Relaxed structures: HgZn2S2Se

In HgZn2S2Se, one Hg atom in 4 was replaced by Li, Al or Tl. All runs used one cell of 24 atoms, in which the atoms and the lattice relaxed.

HgZn2S2Se (P3m1), relaxed in r2SCAN (our DFT code):
{"group": "P3m1", "cell": {"a": 3.989, "c": 9.87}, "sites": [["Hg", "1a", 0, 0, 0.9932], ["S", "1a", 0, 0, 0.7364], ["S", "1b", "1/3", "2/3", 0.1002], ["Se", "1c", "2/3", "1/3", 0.4189], ["Zn", "1b", "1/3", "2/3", 0.3344], ["Zn", "1c", "2/3", "1/3", 0.667]]}

HgZn2S2Se (P3m1), relaxed in LDA (SIESTA):
{"group": "P3m1", "cell": {"a": 3.921, "c": 9.635}, "sites": [["Hg", "1b", "1/3", "2/3", 0.0058], ["S", "1a", 0, 0, 0.9029], ["S", "1b", "1/3", "2/3", 0.2634], ["Se", "1c", "2/3", "1/3", 0.5809], ["Zn", "1a", 0, 0, 0.6672], ["Zn", "1c", "2/3", "1/3", 0.3297]]}

Li substituting for Hg in HgZn2S2Se (P3m1), 1 in 4, relaxed in r2SCAN (our DFT code):
{"group": "P3m1", "cell": {"a": 7.873, "c": 9.846}, "sites": [["Hg", "3d", 0.0127, 0.5064, 0.9985], ["Li", "1a", 0, 0, 0.9871], ["S", "1a", 0, 0, 0.745], ["S", "1c", "2/3", "1/3", 0.0989], ["S", "3d", 0.0001, 0.5001, 0.7386], ["S", "3d", 0.1553, 0.3105, 0.0952], ["Se", "1b", "1/3", "2/3", 0.416], ["Se", "3d", 0.3328, 0.1664, 0.4204], ["Zn", "1b", "1/3", "2/3", 0.6674], ["Zn", "1c", "2/3", "1/3", 0.332], ["Zn", "3d", 0.1662, 0.3323, 0.3268], ["Zn", "3d", 0.3261, 0.1631, 0.6717]]}

Li substituting for Hg in HgZn2S2Se (P3m1), 1 in 4, relaxed in PBEsol (GPAW):
{"group": "P3m1", "cell": {"a": 7.825, "c": 9.803}, "sites": [["Hg", "3d", 0.0128, 0.5064, 0.9988], ["Li", "1a", 0, 0, 0.9845], ["S", "1a", 0, 0, 0.743], ["S", "1c", "2/3", "1/3", 0.0983], ["S", "3d", 0.0001, 0.5, 0.739], ["S", "3d", 0.1547, 0.3094, 0.0958], ["Se", "1b", "1/3", "2/3", 0.4169], ["Se", "3d", 0.3332, 0.1666, 0.4206], ["Zn", "1b", "1/3", "2/3", 0.668], ["Zn", "1c", "2/3", "1/3", 0.3312], ["Zn", "3d", 0.1663, 0.3325, 0.3272], ["Zn", "3d", 0.3271, 0.1635, 0.6714]]}

Li substituting for Hg in HgZn2S2Se (P3m1), 1 in 4, relaxed in LDA (SIESTA):
{"group": "P3m1", "cell": {"a": 7.686, "c": 9.711}, "sites": [["Hg", "3d", 0.023, 0.5115, 0.9995], ["Li", "1a", 0, 0, 0.9785], ["S", "1a", 0, 0, 0.7426], ["S", "1c", "2/3", "1/3", 0.0897], ["S", "3d", 0.0019, 0.501, 0.7415], ["S", "3d", 0.151, 0.302, 0.0964], ["Se", "1b", "1/3", "2/3", 0.416], ["Se", "3d", 0.3366, 0.1683, 0.4232], ["Zn", "1b", "1/3", "2/3", 0.6669], ["Zn", "1c", "2/3", "1/3", 0.3209], ["Zn", "3d", 0.1646, 0.3293, 0.3269], ["Zn", "3d", 0.3294, 0.1647, 0.6743]]}

Al substituting for Hg in HgZn2S2Se (P3m1), 1 in 4, relaxed in r2SCAN (our DFT code):
{"group": "P3m1", "cell": {"a": 7.951, "c": 9.842}, "sites": [["Al", "1a", 0, 0, 0.0071], ["Hg", "3d", 0.5049, 0.0097, 0.9898], ["S", "1a", 0, 0, 0.7692], ["S", "1c", "2/3", "1/3", 0.1133], ["S", "3d", 0.0039, 0.5019, 0.7304], ["S", "3d", 0.1529, 0.3057, 0.0898], ["Se", "1b", "1/3", "2/3", 0.4001], ["Se", "3d", 0.3283, 0.1641, 0.4242], ["Zn", "1b", "1/3", "2/3", 0.6536], ["Zn", "1c", "2/3", "1/3", 0.3474], ["Zn", "3d", 0.1628, 0.3255, 0.3286], ["Zn", "3d", 0.3328, 0.1664, 0.6736]]}

Al substituting for Hg in HgZn2S2Se (P3m1), 1 in 4, relaxed in PBEsol (GPAW):
{"group": "P3m1", "cell": {"a": 7.905, "c": 9.787}, "sites": [["Al", "1a", 0, 0, 0.0061], ["Hg", "3d", 0.5045, 0.0089, 0.9898], ["S", "1a", 0, 0, 0.7667], ["S", "1c", "2/3", "1/3", 0.1119], ["S", "3d", 0.0037, 0.5019, 0.731], ["S", "3d", 0.1544, 0.3087, 0.0898], ["Se", "1b", "1/3", "2/3", 0.4017], ["Se", "3d", 0.3286, 0.1643, 0.4239], ["Zn", "1b", "1/3", "2/3", 0.655], ["Zn", "1c", "2/3", "1/3", 0.3467], ["Zn", "3d", 0.163, 0.3261, 0.329], ["Zn", "3d", 0.3323, 0.1662, 0.6738]]}

Al substituting for Hg in HgZn2S2Se (P3m1), 1 in 4, relaxed in LDA (SIESTA):
{"group": "P3m1", "cell": {"a": 7.762, "c": 9.731}, "sites": [["Al", "1a", 0, 0, 0.0092], ["Hg", "3d", 0.5132, 0.0265, 0.9859], ["S", "1a", 0, 0, 0.7678], ["S", "1c", "2/3", "1/3", 0.1271], ["S", "3d", 0.0025, 0.5013, 0.7312], ["S", "3d", 0.1593, 0.3185, 0.0853], ["Se", "1b", "1/3", "2/3", 0.4028], ["Se", "3d", 0.3231, 0.1615, 0.4259], ["Zn", "1b", "1/3", "2/3", 0.6564], ["Zn", "1c", "2/3", "1/3", 0.3615], ["Zn", "3d", 0.164, 0.328, 0.3219], ["Zn", "3d", 0.328, 0.164, 0.6749]]}

Tl substituting for Hg in HgZn2S2Se (P3m1), 1 in 4, spin-polarized, relaxed in r2SCAN (our DFT code):
{"group": "P3m1", "cell": {"a": 7.983, "c": 10.023}, "sites": [["Hg", "3d", 0.5001, 0.0003, 0.9905], ["S", "1a", 0, 0, 0.7162], ["S", "1c", "2/3", "1/3", 0.0974], ["S", "3d", 0.1736, 0.3472, 0.1086], ["S", "3d", 0.5007, 0.0013, 0.7377], ["Se", "1b", "1/3", "2/3", 0.4277], ["Se", "3d", 0.3366, 0.1683, 0.417], ["Tl", "1a", 0, 0, 0.9942], ["Zn", "1b", "1/3", "2/3", 0.6711], ["Zn", "1c", "2/3", "1/3", 0.3283], ["Zn", "3d", 0.1682, 0.3364, 0.3393], ["Zn", "3d", 0.3351, 0.1676, 0.662]]}

Tl substituting for Hg in HgZn2S2Se (P3m1), 1 in 4, spin-polarized, relaxed in PBEsol (GPAW):
{"group": "P3m1", "cell": {"a": 7.943, "c": 9.947}, "sites": [["Hg", "3d", 0.5005, 0.001, 0.9904], ["S", "1a", 0, 0, 0.7197], ["S", "1c", "2/3", "1/3", 0.0977], ["S", "3d", 0.1731, 0.3462, 0.1072], ["S", "3d", 0.5006, 0.0012, 0.7369], ["Se", "1b", "1/3", "2/3", 0.4265], ["Se", "3d", 0.336, 0.168, 0.4172], ["Tl", "1a", 0, 0, 0.9954], ["Zn", "1b", "1/3", "2/3", 0.6708], ["Zn", "1c", "2/3", "1/3", 0.3293], ["Zn", "3d", 0.168, 0.336, 0.3388], ["Zn", "3d", 0.335, 0.1675, 0.663]]}

Tl substituting for Hg in HgZn2S2Se (P3m1), 1 in 4, spin-polarized, relaxed in LDA (SIESTA):
{"group": "P3m1", "cell": {"a": 7.838, "c": 9.84}, "sites": [["Hg", "3d", 0.5013, 0.0025, 0.9895], ["S", "1a", 0, 0, 0.7158], ["S", "1c", "2/3", "1/3", 0.0953], ["S", "3d", 0.1762, 0.3523, 0.1072], ["S", "3d", 0.5009, 0.0017, 0.7379], ["Se", "1b", "1/3", "2/3", 0.4306], ["Se", "3d", 0.3369, 0.1684, 0.4171], ["Tl", "1a", 0, 0, 0.9951], ["Zn", "1b", "1/3", "2/3", 0.6757], ["Zn", "1c", "2/3", "1/3", 0.3262], ["Zn", "3d", 0.1685, 0.337, 0.3384], ["Zn", "3d", 0.3358, 0.1679, 0.6637]]}
